Computed properties of YIn3Cu4O8 (R-3m)

YIn3Cu4O8 was built from YCuO2 (R-3m) by replacing 75% of the Y by In in an ordered pattern.

How was it computed?
r2SCAN: meta-GGA DFT (VASP), gave the structure
G0W0@r2SCAN: many-body GW (VASP), at the r2SCAN geometry

Computing times, on virtual CPUs of a shared AMD EPYC server
Method | k-points | One run
r2SCAN (VASP) | 5×5×5 | 3.6 min on 8 CPUs
HSE06 (VASP) | 3×3×3 | 12 min on 16 CPUs
G0W0@r2SCAN (VASP) | 2×2×2 | 8.9 min on 16 CPUs
evGW0@r2SCAN (VASP) | 2×2×2 | 11 min on 16 CPUs
One run is the wall time to compute the 16-atom cell from scratch, at fixed geometry with those k-points, plus any analysis of its bands, orbitals and charges, which differs between methods.

The G0W0@r2SCAN k-mesh misses a band edge, which was reached by a step of 0.16 eV along the r2SCAN bands. For the thermal conductivity, force constants were fitted to randomly displaced supercells, with k-meshes of their own, for the phonons' Boltzmann equation with three-phonon, four-phonon and isotope scattering. The crystal is perfect, ordered and at its 0 K volume, and conduction and scattering by electrons are left out. With r2SCAN or PBEsol, half of about 90 measured crystals came within a fifth and nine in ten within a factor of 2, not counting the softest and most anharmonic, for which no value is given. Heat that tunnels between modes is added, by Wigner's formula. Where no program gave Born charges under r2SCAN, PBEsol's were used, which in eleven tests changed a value by up to 4%. A random alloy can conduct several times less than an ordered one, and tens of times less if its masses differ widely. A learned potential lacks long-range dipole forces, and is typically 10 to 25% from DFT.

Where are the atoms?
The crystal is trigonal (R-3m). Its primitive cell in extended XYZ format, in Å:
16
Lattice="3.3681 1.9446 -5.7713 3.3681 -1.9446 5.7713 0 -3.8892 -5.7713" pbc="T T T"
O 3.368 -3.832 1.058
O 1.734 -1.001 1.058
O 5.002 -1.001 1.058
O 3.368 -1.945 -4.717
O 3.368 -0.058 -6.829
O 5.002 -2.888 -6.829
O 1.734 -2.888 -6.829
O 3.368 -1.945 -1.054
Cu 0 -1.945 -2.886
Cu 1.684 -0.972 2.886
Cu 1.684 0.972 -2.886
Cu 3.368 -1.945 -2.886
Y 0 0 0
In 1.684 -2.917 0
In 1.684 -0.972 -5.771
In 3.368 0 0

What is known of its stability?
At 0 K, r2SCAN finds no imaginary vibration at the zone centre, though PBEsol in the program VASP finds a vibration that is very soft or unstable. Its r2SCAN energy of mixing from YCuO2 and InCuO2 in the R-3m structure is +20 meV/atom.

What does the calculation predict?
Method | Band gap (eV) | Formation energy (eV/atom) | Volume per atom (Å³) | Mean lattice thermal conductivity at 300 K (W/(m K))
r2SCAN | 1.15 | −1.655 | 14.17 | 12.8
G0W0@r2SCAN | 2.17 | n/a | n/a | n/a

In r2SCAN the gap is nearly direct in this ordered cell; the valence edge is mainly Cu d; the conduction edge is mainly Cu d and In s. The self-consistent evGW0@r2SCAN in the program VASP gives a band gap of 2.35 eV. The machine-learned potential PET-OMAD-S disagrees on the mean lattice thermal conductivity at 300 K, giving 7.1 W/(m K).